Relaxed structures: BaGaSnSb3

One point defect at a time was put into BaGaSnSb3: Sb vacancy (next to 2 Ba, 3 Ga and 1 Sn); Sb vacancy (next to 3 Sn). The perfect cell has 24 atoms. Its lattice was held, and the atoms relaxed.

A neutral Sb vacancy (next to 2 Ba, 3 Ga and 1 Sn) in BaGaSnSb3 (P21/m), 24-atom cell, relaxed in r2SCAN:
23
Lattice="0 -9.0319 0 9.2511 0 -0.0181 -0.9707 4.5159 9.6621" pbc="T T T"
Sb 2.745 -7.968 0.173
Sb 2.745 -3.321 0.173
Sn 5.525 -7.933 1.327
Sn 5.525 -3.357 1.327
Ba 1.597 -5.645 2.501
Ba 1.583 -1.129 2.727
Sb 8.122 -3.467 3.149
Sb 8.122 1.209 3.149
Sb 4.788 -5.645 3.993
Sb 4.81 -1.129 4.074
Ga 7.547 -1.129 4.408
Ga 7.601 -5.645 4.824
Ga 0.708 -3.63 5.381
Sb 3.498 -3.455 5.439
Sb 3.498 1.197 5.439
Ga 0.708 1.372 5.381
Sb 0.225 -1.129 6.467
Ba 6.683 -3.346 6.985
Ba 6.683 1.088 6.985
Sn 2.773 3.387 8.11
Sn 2.723 -1.129 8.333
Sb 5.504 3.387 9.33
Sb 5.501 -1.129 9.422

A neutral Sb vacancy (next to 2 Ba, 3 Ga and 1 Sn) in BaGaSnSb3 (P21/m), 24-atom cell, relaxed in PBEsol:
23
Lattice="0 -8.9967 0 9.1696 0 0.0013 -0.9427 4.4983 9.2052" pbc="T T T"
Sn 5.263 -7.928 1.362
Sn 5.263 -3.318 1.362
Ba 1.724 -5.623 2.383
Ba 1.57 -1.125 2.615
Sb 8.093 -3.513 2.893
Sb 8.093 1.263 2.893
Sb 4.902 -5.623 3.878
Sb 4.793 -1.125 3.885
Ga 7.54 -1.125 4.081
Ga 7.752 -5.623 4.699
Ga 0.67 -3.721 5.209
Sb 3.467 -3.474 5.24
Sb 3.467 1.225 5.24
Ga 0.67 1.472 5.209
Sb 0.223 -1.125 6.156
Ba 6.643 -3.311 6.702
Ba 6.643 1.062 6.702
Sn 2.934 3.374 7.662
Sn 2.76 -1.125 7.881
Sb 5.566 3.374 9.046
Sb 5.446 -1.125 9.108
Sb 1.597 -3.471 9.181
Sb 1.597 1.222 9.181

A neutral Sb vacancy (next to 3 Sn) in BaGaSnSb3 (P21/m), 24-atom cell, relaxed in r2SCAN:
23
Lattice="0 -9.0319 0 9.2511 0 -0.0181 -0.9707 4.5159 9.6621" pbc="T T T"
Sb 2.708 -7.956 0.092
Sb 2.708 -3.333 0.092
Sn 5.406 -8.008 1.272
Sn 5.406 -3.281 1.272
Ba 1.639 -5.645 2.506
Ba 1.606 -1.129 2.623
Sb 8.158 -3.39 3.079
Sb 8.158 1.132 3.079
Sb 4.736 -5.645 4.035
Sb 4.72 -1.129 4.081
Ga 7.48 -1.129 4.43
Ga 7.493 -5.645 4.453
Ga 0.748 -3.419 5.231
Ga 0.748 1.161 5.231
Sb 3.515 -3.396 5.547
Sb 3.515 1.138 5.547
Sb 0.09 -1.129 6.56
Sb 0.06 -5.645 6.662
Ba 6.628 -3.362 7.067
Ba 6.628 1.104 7.067
Sn 2.803 -1.129 8.236
Sn 3.304 3.387 8.545
Sb 5.526 -1.129 9.517

A neutral Sb vacancy (next to 3 Sn) in BaGaSnSb3 (P21/m), 24-atom cell, relaxed in PBEsol:
23
Lattice="0 -8.9967 0 9.1696 0 0.0013 -0.9427 4.4983 9.2052" pbc="T T T"
Sn 5.228 -7.934 1.326
Sn 5.228 -3.311 1.326
Ba 1.624 -5.623 2.409
Ba 1.607 -1.125 2.532
Sb 8.083 -3.388 2.849
Sb 8.083 1.139 2.849
Sb 4.73 -5.623 3.777
Sb 4.723 -1.125 3.881
Ga 7.471 -1.125 4.216
Ga 7.475 -5.623 4.289
Ga 0.73 -3.407 4.992
Ga 0.73 1.158 4.992
Sb 3.486 -3.386 5.332
Sb 3.486 1.137 5.332
Sb 0.107 -1.125 6.348
Sb 0.171 -5.623 6.482
Ba 6.618 -3.362 6.739
Ba 6.618 1.113 6.739
Sn 2.917 -1.125 7.78
Sn 3.293 3.374 8.066
Sb 1.66 -3.423 9.197
Sb 5.556 -1.125 9.169
Sb 1.66 1.174 9.197
